Relaxed structures: ScInGa2O6

In ScInGa2O6, a fraction x of the Ga atoms was replaced by Al. Every composition used one cell of 10 atoms with 2 of these sites, and the atoms and the lattice relaxed.

ScInAlGaO6 (R3), relaxed in PBEsol (VASP):
{"group": "R3", "cell": {"a": 5.173, "c": 13.745}, "sites": [["Al", "3a", 0, 0, 0.6497], ["Ga", "3a", 0, 0, 0.858], ["In", "3a", 0, 0, 0.1405], ["O", "9b", 0.0022, 0.6575, 0.9187], ["O", "9b", 0.0591, 0.3823, 0.4138], ["Sc", "3a", 0, 0, 0.3542]]}
